Relaxed structures: HfZrN2

Biaxial strain was applied to HfZrN2 in the (10-10) plane. Positive strain is tensile. The atoms and the rest of the lattice relaxed, so that the only stress is the imposed one.

HfZrN2 (P-6m2), +0.75% biaxial strain in the (10-10) plane, relaxed in PBEsol (VASP):
{"group": "Amm2", "cell": {"a": 5.453, "b": 3.165, "c": 5.419}, "sites": [["Hf", "2b", 0.5, 0, 0.667], ["N", "4c", 0.2542, 0, 0], ["Zr", "2a", 0, 0, 0.3331]]}

HfZrN2 (P-6m2), +1.5% biaxial strain in the (10-10) plane, relaxed in PBEsol (VASP):
{"group": "Amm2", "cell": {"a": 5.494, "b": 3.189, "c": 5.397}, "sites": [["Hf", "2b", 0.5, 0, 0.3325], ["N", "4c", 0.2544, 0, 0.0001], ["Zr", "2a", 0, 0, 0.6673]]}

HfZrN2 (P-6m2), +2.25% biaxial strain in the (10-10) plane, relaxed in PBEsol (VASP):
{"group": "Amm2", "cell": {"a": 5.534, "b": 3.212, "c": 5.376}, "sites": [["Hf", "2b", 0.5, 0, 0.3319], ["N", "4c", 0.2546, 0, 0.0001], ["Zr", "2a", 0, 0, 0.6678]]}

HfZrN2 (P-6m2), +2.25% biaxial strain in the (10-10) plane, other dimensions held, relaxed in PBEsol (VASP):
{"group": "Amm2", "cell": {"a": 5.534, "b": 3.212, "c": 5.442}, "sites": [["Hf", "2b", 0.5, 0, 0.3321], ["N", "4c", 0.2546, 0, 0.0001], ["Zr", "2a", 0, 0, 0.6677]]}
